Relaxed structures: Cd8S4SeTe3

One point defect at a time was put into Cd8S4SeTe3: Cd vacancy (site 3 of 8); Cd vacancy (site 8 of 8); S interstitial. The perfect cell has 32 atoms. Its lattice was held, and the atoms relaxed.

Cd8S4SeTe3 (P1), relaxed in r2SCAN:
32
Lattice="-8.0681 2.1809 -0.01 0 8.7237 0 -1.0241 -2.1809 -13.3288" pbc="T T T"
S -2.445 0 -12.691
S -2.445 4.362 -12.691
Te -6.756 -0.001 -12.156
Te -6.756 4.361 -12.156
Cd -6.359 2.18 -10.486
Cd -6.359 6.542 -10.486
Cd -2.954 0 -10.128
Cd -2.954 4.362 -10.128
S -4.127 2.181 -9.294
S -4.127 6.543 -9.294
Te -8.535 2.18 -8.767
Te -8.535 6.542 -8.767
Cd -8.13 4.361 -7.089
Cd -8.13 8.723 -7.089
Cd -4.695 2.181 -6.746
Cd -4.695 6.543 -6.746
S -5.874 4.362 -5.93
S -5.874 8.724 -5.93
Te -2.233 2.181 -5.352
Te -2.233 6.542 -5.352
Cd -1.827 0 -3.693
Cd -1.827 4.361 -3.693
Cd -6.332 4.362 -3.355
Cd -6.332 8.724 -3.355
S -7.591 2.181 -2.616
S -7.591 6.543 -2.616
Se -3.942 4.362 -2.106
Se -3.942 8.724 -2.106
Cd -3.638 2.181 -0.646
Cd -3.638 6.543 -0.646
Cd -0.185 4.362 -0.08
Cd -0.185 8.724 -0.08

A neutral Cd vacancy (site 3 of 8) in Cd8S4SeTe3 (P1), 32-atom cell, spin-polarized, relaxed in r2SCAN:
31
Lattice="-8.0681 2.1809 -0.01 0 8.7237 0 -1.0241 -2.1809 -13.3288" pbc="T T T"
Cd -1.204 6.551 -13.317
S -2.508 0.018 -12.699
S -2.471 4.358 -12.669
Te -6.847 0.308 -11.871
Te -6.815 4.124 -11.913
Cd -6.367 6.568 -10.594
Cd -2.948 0.064 -10.097
Cd -3.047 4.262 -10.092
S -4.196 2.134 -9.338
S -4.127 6.546 -9.334
Te -8.246 2.141 -9.186
Te -8.528 6.533 -8.782
Cd -8.004 4.237 -7.245
Cd -8.044 8.818 -7.208
Cd -4.592 2.157 -6.846
Cd -4.696 6.542 -6.794
S -5.818 4.326 -5.948
S -5.847 8.737 -5.925
Te -2.105 2.116 -5.423
Te -2.169 6.604 -5.423
Cd -1.816 4.361 -3.762
Cd -1.905 0.002 -3.583
Cd -6.378 4.352 -3.379
Cd -6.368 8.73 -3.353
S -7.623 2.18 -2.561
S -7.61 6.542 -2.6
Se -3.956 4.38 -2.139
Se -4.026 8.746 -1.965
Cd -3.76 2.274 -0.52
Cd -3.733 6.496 -0.522
Cd -0.156 4.369 -0.024

A neutral Cd vacancy (site 3 of 8) in Cd8S4SeTe3 (P1), 32-atom cell, spin-polarized, relaxed in PBEsol:
31
Lattice="-7.9941 2.159 -0.0149 0 8.6359 0 -1.0229 -2.159 -13.1965" pbc="T T T"
Cd -1.188 6.483 -13.177
S -2.49 0.013 -12.563
S -2.448 4.31 -12.535
Te -6.763 4.038 -11.756
Te -6.788 0.335 -11.735
Cd -6.302 6.504 -10.514
Cd -2.894 0.074 -9.974
Cd -3.024 4.215 -9.983
S -4.207 2.11 -9.275
S -4.089 6.485 -9.248
Te -8.131 2.143 -9.146
Te -8.451 6.473 -8.713
Cd -7.938 4.189 -7.184
Cd -7.976 8.757 -7.165
Cd -4.558 2.139 -6.794
Cd -4.664 6.479 -6.737
S -5.771 4.285 -5.893
S -5.803 8.654 -5.876
Te -2.097 2.092 -5.38
Te -2.155 6.54 -5.385
Cd -1.803 4.318 -3.729
Cd -1.902 -0.002 -3.545
Cd -6.332 4.308 -3.35
Cd -6.32 8.642 -3.328
S -7.548 6.476 -2.572
S -7.564 2.157 -2.539
Se -3.93 4.332 -2.114
Se -4.004 8.646 -1.934
Cd -3.723 2.244 -0.503
Cd -3.693 6.42 -0.498
Cd -0.146 4.316 -0.011

A neutral Cd vacancy (site 8 of 8) in Cd8S4SeTe3 (P1), 32-atom cell, relaxed in r2SCAN:
31
Lattice="-8.0681 2.1809 -0.01 0 8.7237 0 -1.0241 -2.1809 -13.3288" pbc="T T T"
S -2.429 4.369 -12.707
S -2.486 0 -12.638
Te -6.757 -0.014 -12.162
Te -6.769 4.366 -12.182
Cd -6.335 2.182 -10.498
Cd -6.342 6.528 -10.466
Cd -2.964 4.362 -10.203
Cd -3.011 0.004 -10.124
S -4.114 2.211 -9.318
S -4.106 6.516 -9.31
Te -8.545 2.179 -8.768
Te -8.554 6.54 -8.751
Cd -8.054 4.351 -7.036
Cd -8.021 8.724 -7.024
Cd -4.727 2.162 -6.766
Cd -4.694 6.569 -6.746
S -5.78 8.724 -6.047
S -5.824 4.367 -5.899
Te -2.228 2.155 -5.363
Te -2.199 6.569 -5.339
Cd -1.793 4.342 -3.63
Cd -1.787 0.021 -3.504
Cd -6.457 4.368 -3.265
S -7.592 2.215 -2.559
S -7.644 6.497 -2.57
Se -4.056 8.722 -2.209
Se -3.963 4.369 -2.086
Cd -3.608 2.095 -0.73
Cd -3.594 6.632 -0.721
Cd -0.252 4.325 -0.151
Cd -0.223 0.047 -0.141

A neutral Cd vacancy (site 8 of 8) in Cd8S4SeTe3 (P1), 32-atom cell, relaxed in PBEsol:
31
Lattice="-7.9941 2.159 -0.0149 0 8.6359 0 -1.0229 -2.159 -13.1965" pbc="T T T"
S -2.413 4.326 -12.587
S -2.474 -0.003 -12.522
Te -6.718 4.322 -12.073
Te -6.706 -0.014 -12.047
Cd -6.279 2.162 -10.398
Cd -6.29 6.459 -10.364
Cd -2.941 4.319 -10.103
Cd -2.984 0.003 -10.027
S -4.078 2.188 -9.224
S -4.072 6.452 -9.217
Te -8.472 2.156 -8.687
Te -8.484 6.476 -8.666
Cd -7.977 4.307 -6.969
Cd -7.944 8.638 -6.959
Cd -4.686 2.136 -6.701
Cd -4.651 6.508 -6.68
S -5.732 8.637 -5.954
S -5.767 4.323 -5.836
Te -2.211 2.123 -5.31
Te -2.182 6.511 -5.285
Cd -1.782 4.295 -3.598
Cd -1.771 0.023 -3.449
Cd -6.42 4.326 -3.234
S -7.567 6.456 -2.56
S -7.504 2.166 -2.544
Se -4.051 8.633 -2.208
Se -3.94 4.325 -2.072
Cd -3.58 2.069 -0.728
Cd -3.557 6.57 -0.718
Cd -0.251 4.278 -0.155
Cd -0.217 0.049 -0.142

A neutral S interstitial in Cd8S4SeTe3 (P1), 32-atom cell, relaxed in r2SCAN:
33
Lattice="-8.0681 2.1809 -0.01 0 8.7237 0 -1.0241 -2.1809 -13.3288" pbc="T T T"
Cd -1.234 2.377 -13.326
S -2.376 0.105 -12.791
S -2.413 4.554 -12.651
Te -6.632 -0.031 -12.201
Te -6.723 4.358 -12.207
Cd -6.3 2.191 -10.551
Cd -6.368 6.508 -10.51
Cd -2.997 -0.042 -10.311
Cd -2.876 4.435 -10.121
S -4.026 2.174 -9.446
S -4.13 6.551 -9.326
Te -8.586 1.795 -9.036
Te -8.496 6.399 -8.762
Cd -8.496 3.986 -7.415
Cd -7.941 8.553 -7.1
Cd -4.502 2.057 -6.946
Cd -4.414 6.72 -6.796
S -6.446 3.389 -6.053
S -5.739 8.758 -5.937
S -6.133 5.367 -5.484
Te -2.232 2.416 -5.383
Te -2.006 6.764 -5.381
Cd -1.674 0.261 -3.739
Cd -1.738 4.594 -3.707
Cd -6.264 8.978 -3.385
Cd -6.279 4.715 -3
S -7.492 2.429 -2.577
S -7.602 6.888 -2.474
Se -3.843 8.8 -2.21
Se -3.808 4.483 -2.063
Cd -3.56 2.225 -0.734
Cd -3.567 6.701 -0.648
Cd -0.071 0.121 -0.074

A neutral S interstitial in Cd8S4SeTe3 (P1), 32-atom cell, relaxed in PBEsol:
33
Lattice="-7.9941 2.159 -0.0149 0 8.6359 0 -1.0229 -2.159 -13.1965" pbc="T T T"
Cd -1.232 2.368 -13.189
S -2.362 0.12 -12.658
S -2.393 4.526 -12.52
Te -6.575 -0.031 -12.085
Te -6.669 4.317 -12.095
Cd -6.238 2.174 -10.451
Cd -6.314 6.444 -10.403
Cd -2.985 -0.022 -10.202
Cd -2.84 4.408 -10.011
S -3.992 2.17 -9.345
S -4.096 6.496 -9.229
Te -8.513 1.686 -8.985
Te -8.418 6.283 -8.665
Cd -8.426 3.854 -7.379
Cd -7.876 8.416 -7.014
Cd -4.477 2.045 -6.872
Cd -4.389 6.643 -6.721
S -6.421 3.325 -5.963
S -5.699 8.671 -5.863
S -6.142 5.332 -5.456
Te -2.199 2.405 -5.361
Te -2 6.715 -5.33
Cd -1.647 0.286 -3.71
Cd -1.712 4.556 -3.683
Cd -6.214 8.905 -3.339
Cd -6.207 4.694 -2.986
S -7.417 2.429 -2.556
S -7.531 6.831 -2.453
Se -3.803 8.712 -2.203
Se -3.766 4.439 -2.053
Cd -3.521 2.2 -0.73
Cd -3.524 6.637 -0.642
Cd -0.066 0.14 -0.069
